Relaxed structures: In5P4Sb

A uniaxial stress strained In5P4Sb along [100]. Positive strain is tensile. Indices refer to the conventional cell of the ordered crystal (Cm). The atoms and the rest of the lattice relaxed, so that the only stress is the imposed one.

In5P4Sb (Cm), relaxed in PBEsol+D3(BJ) (SIESTA):
{"group": "Cm", "cell": {"a": 13.998, "b": 4.228, "c": 10.346, "beta": 119.58}, "sites": [["In", "2a", 0.114, 0.5, 0.4252], ["In", "2a", 0.2038, 0, 0.8056], ["In", "2a", 0.284, 0.5, 0.1965], ["In", "2a", 0.4033, 0, 0.5954], ["In", "2a", 0.4951, 0.5, 0.9778], ["P", "2a", 0.1053, 0.5, 0.6639], ["P", "2a", 0.1955, 0, 0.0462], ["P", "2a", 0.3047, 0.5, 0.4545], ["P", "2a", 0.3964, 0, 0.837], ["Sb", "2a", 0.498, 0.5, 0.2478]]}

In5P4Sb (Cm), +1% uniaxial strain along [100], relaxed in r2SCAN (our DFT code):
{"group": "Cm", "cell": {"a": 14.281, "b": 4.263, "c": 10.458, "beta": 119.99}, "sites": [["In", "2a", 0.0042, 0, 0.0212], ["In", "2a", 0.0962, 0.5, 0.4035], ["In", "2a", 0.2151, 0, 0.8033], ["In", "2a", 0.2962, 0.5, 0.1946], ["In", "2a", 0.3854, 0, 0.5753], ["P", "2a", 0.104, 0.5, 0.1627], ["P", "2a", 0.1959, 0, 0.5456], ["P", "2a", 0.3054, 0.5, 0.9545], ["P", "2a", 0.3952, 0, 0.3375], ["Sb", "2a", 0.0024, 0, 0.7519]]}

In5P4Sb (Cm), +1% uniaxial strain along [100], relaxed in PBEsol (our DFT code):
{"group": "Cm", "cell": {"a": 14.207, "b": 4.24, "c": 10.405, "beta": 119.98}, "sites": [["In", "2a", 0.1148, 0.5, 0.4252], ["In", "2a", 0.204, 0, 0.8054], ["In", "2a", 0.2846, 0.5, 0.1967], ["In", "2a", 0.4038, 0, 0.5964], ["In", "2a", 0.4958, 0.5, 0.9785], ["P", "2a", 0.1048, 0.5, 0.6628], ["P", "2a", 0.1947, 0, 0.0455], ["P", "2a", 0.3041, 0.5, 0.4544], ["P", "2a", 0.3959, 0, 0.8372], ["Sb", "2a", 0.4974, 0.5, 0.2479]]}

In5P4Sb (Cm), +1% uniaxial strain along [100], relaxed in HSE06 (our DFT code):
{"group": "Cm", "cell": {"a": 14.266, "b": 4.254, "c": 10.449, "beta": 119.93}, "sites": [["In", "2a", 0.1144, 0.5, 0.4245], ["In", "2a", 0.2037, 0, 0.8052], ["In", "2a", 0.285, 0.5, 0.1968], ["In", "2a", 0.4037, 0, 0.5966], ["In", "2a", 0.496, 0.5, 0.9792], ["P", "2a", 0.1046, 0.5, 0.6622], ["P", "2a", 0.1947, 0, 0.0455], ["P", "2a", 0.304, 0.5, 0.4543], ["P", "2a", 0.3961, 0, 0.8377], ["Sb", "2a", 0.4976, 0.5, 0.2482]]}

In5P4Sb (Cm), +2% uniaxial strain along [100], relaxed in r2SCAN (our DFT code):
{"group": "Cm", "cell": {"a": 14.423, "b": 4.258, "c": 10.467, "beta": 120.42}, "sites": [["In", "2a", 0.1151, 0.5, 0.4248], ["In", "2a", 0.2042, 0, 0.8055], ["In", "2a", 0.2853, 0.5, 0.1969], ["In", "2a", 0.4043, 0, 0.597], ["In", "2a", 0.4963, 0.5, 0.9793], ["P", "2a", 0.1045, 0.5, 0.662], ["P", "2a", 0.194, 0, 0.045], ["P", "2a", 0.3037, 0.5, 0.4544], ["P", "2a", 0.3956, 0, 0.8372], ["Sb", "2a", 0.497, 0.5, 0.2479]]}

In5P4Sb (Cm), +2% uniaxial strain along [100], relaxed in PBEsol (our DFT code):
{"group": "Cm", "cell": {"a": 14.348, "b": 4.235, "c": 10.414, "beta": 120.42}, "sites": [["In", "2a", 0.1154, 0.5, 0.4253], ["In", "2a", 0.2044, 0, 0.8055], ["In", "2a", 0.285, 0.5, 0.1969], ["In", "2a", 0.4044, 0, 0.5969], ["In", "2a", 0.4963, 0.5, 0.9789], ["P", "2a", 0.1044, 0.5, 0.6623], ["P", "2a", 0.1941, 0, 0.045], ["P", "2a", 0.3037, 0.5, 0.4544], ["P", "2a", 0.3955, 0, 0.8371], ["Sb", "2a", 0.4968, 0.5, 0.2476]]}

In5P4Sb (Cm), +2% uniaxial strain along [100], relaxed in HSE06 (our DFT code):
{"group": "Cm", "cell": {"a": 14.408, "b": 4.25, "c": 10.459, "beta": 120.35}, "sites": [["In", "2a", 0.0035, 0, 0.0204], ["In", "2a", 0.0958, 0.5, 0.4029], ["In", "2a", 0.2146, 0, 0.803], ["In", "2a", 0.2959, 0.5, 0.1947], ["In", "2a", 0.385, 0, 0.5755], ["P", "2a", 0.1042, 0.5, 0.1624], ["P", "2a", 0.1964, 0, 0.5457], ["P", "2a", 0.3058, 0.5, 0.9549], ["P", "2a", 0.3957, 0, 0.3383], ["Sb", "2a", 0.003, 0, 0.7521]]}

In5P4Sb (Cm), +3% uniaxial strain along [100], relaxed in r2SCAN (our DFT code):
{"group": "Cm", "cell": {"a": 14.564, "b": 4.254, "c": 10.479, "beta": 120.86}, "sites": [["In", "2a", 0.1157, 0.5, 0.4248], ["In", "2a", 0.2045, 0, 0.8056], ["In", "2a", 0.2856, 0.5, 0.1971], ["In", "2a", 0.4048, 0, 0.5975], ["In", "2a", 0.4967, 0.5, 0.9797], ["P", "2a", 0.1042, 0.5, 0.6615], ["P", "2a", 0.1935, 0, 0.0446], ["P", "2a", 0.3034, 0.5, 0.4543], ["P", "2a", 0.3953, 0, 0.8371], ["Sb", "2a", 0.4964, 0.5, 0.2476]]}

In5P4Sb (Cm), +3% uniaxial strain along [100], relaxed in PBEsol (our DFT code):
{"group": "Cm", "cell": {"a": 14.489, "b": 4.231, "c": 10.426, "beta": 120.86}, "sites": [["In", "2a", 0.1159, 0.5, 0.4253], ["In", "2a", 0.2048, 0, 0.8057], ["In", "2a", 0.2853, 0.5, 0.1971], ["In", "2a", 0.4049, 0, 0.5975], ["In", "2a", 0.4968, 0.5, 0.9794], ["P", "2a", 0.1041, 0.5, 0.6617], ["P", "2a", 0.1936, 0, 0.0445], ["P", "2a", 0.3034, 0.5, 0.4544], ["P", "2a", 0.3952, 0, 0.837], ["Sb", "2a", 0.4961, 0.5, 0.2474]]}

In5P4Sb (Cm), +3% uniaxial strain along [100], relaxed in HSE06 (our DFT code):
{"group": "Cm", "cell": {"a": 14.549, "b": 4.245, "c": 10.47, "beta": 120.78}, "sites": [["In", "2a", 0.1155, 0.5, 0.4246], ["In", "2a", 0.2044, 0, 0.8054], ["In", "2a", 0.2858, 0.5, 0.1971], ["In", "2a", 0.4046, 0, 0.5976], ["In", "2a", 0.4969, 0.5, 0.98], ["P", "2a", 0.104, 0.5, 0.6612], ["P", "2a", 0.1937, 0, 0.0447], ["P", "2a", 0.3033, 0.5, 0.4542], ["P", "2a", 0.3954, 0, 0.8375], ["Sb", "2a", 0.4964, 0.5, 0.2477]]}

In5P4Sb (Cm), +3% uniaxial strain along [100], relaxed in PBEsol+D3(BJ) (SIESTA):
{"group": "Cm", "cell": {"a": 14.419, "b": 4.211, "c": 10.373, "beta": 120.91}, "sites": [["In", "2a", 0.1159, 0.5, 0.4255], ["In", "2a", 0.2051, 0, 0.806], ["In", "2a", 0.2853, 0.5, 0.1972], ["In", "2a", 0.4052, 0, 0.5973], ["In", "2a", 0.4967, 0.5, 0.9793], ["P", "2a", 0.1041, 0.5, 0.6622], ["P", "2a", 0.1936, 0, 0.0445], ["P", "2a", 0.3034, 0.5, 0.4546], ["P", "2a", 0.395, 0, 0.8366], ["Sb", "2a", 0.4957, 0.5, 0.2469]]}

In5P4Sb (Cm), +3% uniaxial strain along [100], other dimensions held, relaxed in r2SCAN (our DFT code):
{"group": "Cm", "cell": {"a": 14.564, "b": 4.268, "c": 10.527, "beta": 120.3}, "sites": [["In", "2a", 0.1153, 0.5, 0.4245], ["In", "2a", 0.2042, 0, 0.8052], ["In", "2a", 0.2856, 0.5, 0.197], ["In", "2a", 0.4044, 0, 0.5974], ["In", "2a", 0.4967, 0.5, 0.9798], ["P", "2a", 0.1041, 0.5, 0.6615], ["P", "2a", 0.1938, 0, 0.0448], ["P", "2a", 0.3034, 0.5, 0.4542], ["P", "2a", 0.3956, 0, 0.8376], ["Sb", "2a", 0.4969, 0.5, 0.248]]}

In5P4Sb (Cm), +3% uniaxial strain along [100], other dimensions held, relaxed in PBEsol (our DFT code):
{"group": "Cm", "cell": {"a": 14.489, "b": 4.246, "c": 10.474, "beta": 120.29}, "sites": [["In", "2a", 0.1155, 0.5, 0.425], ["In", "2a", 0.2043, 0, 0.8052], ["In", "2a", 0.2854, 0.5, 0.197], ["In", "2a", 0.4044, 0, 0.5973], ["In", "2a", 0.4967, 0.5, 0.9795], ["P", "2a", 0.1041, 0.5, 0.6616], ["P", "2a", 0.1939, 0, 0.0448], ["P", "2a", 0.3035, 0.5, 0.4543], ["P", "2a", 0.3955, 0, 0.8375], ["Sb", "2a", 0.4967, 0.5, 0.2478]]}

In5P4Sb (Cm), +3% uniaxial strain along [100], other dimensions held, relaxed in HSE06 (our DFT code):
{"group": "Cm", "cell": {"a": 14.549, "b": 4.26, "c": 10.518, "beta": 120.24}, "sites": [["In", "2a", 0.1151, 0.5, 0.4243], ["In", "2a", 0.204, 0, 0.805], ["In", "2a", 0.2858, 0.5, 0.1971], ["In", "2a", 0.4042, 0, 0.5975], ["In", "2a", 0.4969, 0.5, 0.9801], ["P", "2a", 0.104, 0.5, 0.6611], ["P", "2a", 0.1939, 0, 0.0449], ["P", "2a", 0.3033, 0.5, 0.4541], ["P", "2a", 0.3958, 0, 0.8379], ["Sb", "2a", 0.4969, 0.5, 0.2481]]}
